Relaxed structures: Fe3Ga

In Fe3Ga, every Ga atom was replaced by Al, Si or Sn. Each began in the structure of Fe3Ga, and the atoms and the lattice relaxed within its symmetry.

Fe3Al (Fm-3m), held on the lattice of Fe3Ga, spin-polarized, relaxed in PBE (VASP):
{"group": "Fm-3m", "cell": {"a": 5.757}, "sites": [["Al", "4a", 0, 0, 0], ["Fe", "4b", 0, 0, 0.5], ["Fe", "8c", 0.25, 0.25, 0.25]]}

Fe3Al (Fm-3m), held on the lattice of Fe3Ga, spin-polarized, relaxed in r2SCAN (VASP):
{"group": "Fm-3m", "cell": {"a": 5.789}, "sites": [["Al", "4a", 0, 0, 0], ["Fe", "4b", 0, 0, 0.5], ["Fe", "8c", 0.25, 0.25, 0.25]]}
